Relaxed structures: CsSnI2Br

A uniaxial stress strained CsSnI2Br along [100]. Positive strain is tensile. The atoms and the rest of the lattice relaxed, so that the only stress is the imposed one.

CsSnI2Br (P4/mmm), -2% uniaxial strain along [100], relaxed in PBEsol (GPAW):
{"group": "Pmmm", "cell": {"a": 5.747, "b": 6.056, "c": 6.192}, "sites": [["Br", "1b", 0.5, 0, 0], ["Cs", "1h", 0.5, 0.5, 0.5], ["I", "1c", 0, 0, 0.5], ["I", "1e", 0, 0.5, 0], ["Sn", "1a", 0, 0, 0]]}

CsSnI2Br (P4/mmm), -1% uniaxial strain along [100], relaxed in PBEsol (GPAW):
{"group": "Pmmm", "cell": {"a": 5.755, "b": 6.118, "c": 6.186}, "sites": [["Br", "1b", 0.5, 0, 0], ["Cs", "1h", 0.5, 0.5, 0.5], ["I", "1c", 0, 0, 0.5], ["I", "1e", 0, 0.5, 0], ["Sn", "1a", 0, 0, 0]]}

CsSnI2Br (P4/mmm), +1% uniaxial strain along [100], relaxed in PBEsol (GPAW):
{"group": "Pmmm", "cell": {"a": 5.746, "b": 6.175, "c": 6.242}, "sites": [["Br", "1b", 0.5, 0, 0], ["Cs", "1h", 0.5, 0.5, 0.5], ["I", "1c", 0, 0, 0.5], ["I", "1e", 0, 0.5, 0], ["Sn", "1a", 0, 0, 0]]}

CsSnI2Br (P4/mmm), +2% uniaxial strain along [100], relaxed in PBEsol (GPAW):
{"group": "Pmmm", "cell": {"a": 5.739, "b": 6.17, "c": 6.304}, "sites": [["Br", "1b", 0.5, 0, 0], ["Cs", "1h", 0.5, 0.5, 0.5], ["I", "1c", 0, 0, 0.5], ["I", "1e", 0, 0.5, 0], ["Sn", "1a", 0, 0, 0]]}

CsSnI2Br (P4/mmm), +2% uniaxial strain along [100], other dimensions held, relaxed in PBEsol (GPAW):
{"group": "Pmmm", "cell": {"a": 5.752, "b": 6.18, "c": 6.304}, "sites": [["Br", "1b", 0.5, 0, 0], ["Cs", "1h", 0.5, 0.5, 0.5], ["I", "1c", 0, 0, 0.5], ["I", "1e", 0, 0.5, 0], ["Sn", "1a", 0, 0, 0]]}
